Computed properties of Y6TaNbO14 (C2)

Y6TaNbO14 was derived from Y3TaO7 (C2221) by replacing 50% of the Ta by Nb in an ordered pattern.

The geometry is from r2SCAN (VASP, 520 eV cutoff) under symmetry constraints. Single-point runs followed with the hybrid HSE06 (VASP). Values from PBEsol (VASP) follow a separate relaxation.

Computing times, on virtual CPUs of a shared Intel Xeon server
Method | k-points | One run
r2SCAN (VASP) | 3×3×3 | 5.6 min on 2 CPUs
PBEsol (VASP) | 3×3×3 | 5.9 min on 1 CPU
OFR2 (VASP) | 3×3×3 | 3.3 min on 2 CPUs
SCAN (VASP) | 3×3×3 | 9.7 min on 1 CPU
HSE06 (VASP) | 2×2×2 | 7 min on 16 CPUs
RS-DDH (VASP) | 2×2×2 | 7.5 min on 16 CPUs
One run is the wall time to compute the 22-atom cell from scratch, at fixed geometry with those k-points, plus any analysis of its bands, orbitals and charges, which differs between methods. One run of RS-DDH (VASP) leaves out the run for its permittivity.

data_Y6TaNbO14
_symmetry_space_group_name_H-M 'C2'
_symmetry_Int_Tables_number 5
_cell_length_a 10.494
_cell_length_b 7.509
_cell_length_c 7.434
_cell_angle_alpha 90
_cell_angle_beta 90.02
_cell_angle_gamma 90
loop_
_atom_site_label
_atom_site_fract_x
_atom_site_fract_y
_atom_site_fract_z
O1 0.3605 0.4997 0.2506
O2 0.0681 0.5007 0.2496
O3 0.1289 0.9997 0.25
O4 0.3719 0.8187 0.0429
O5 0.3718 0.1789 0.4561
O6 0.123 0.2947 0.5233
O7 0.377 0.2049 0.025
Y1 0 0.0342 0.5
Y2 0 0.9681 0
Y3 0.2317 0.2677 0.2415
Y4 0.2328 0.7329 0.258
Nb1 0 0.503 0.5
Ta1 0 0.4989 0

Band gap (eV): r2SCAN gives 3.59, HSE06 gives 4.67, PBEsol gives 3.12
Formation energy (eV/atom): r2SCAN gives −3.739, PBEsol gives −3.505
Volume per atom (Å³): r2SCAN gives 13.31, PBEsol gives 13.09
Mean static permittivity: PBEsol gives 24.5
Bulk modulus (GPa): r2SCAN gives 147, PBEsol gives 146
Harmonic-mean electron mass (m_e): PBEsol gives 1.243

In r2SCAN the gap is indirect; the valence edge is mainly O p; the conduction edge is mainly Nb d and Ta d.

At 0 K, PBEsol finds no imaginary vibration at the zone centre.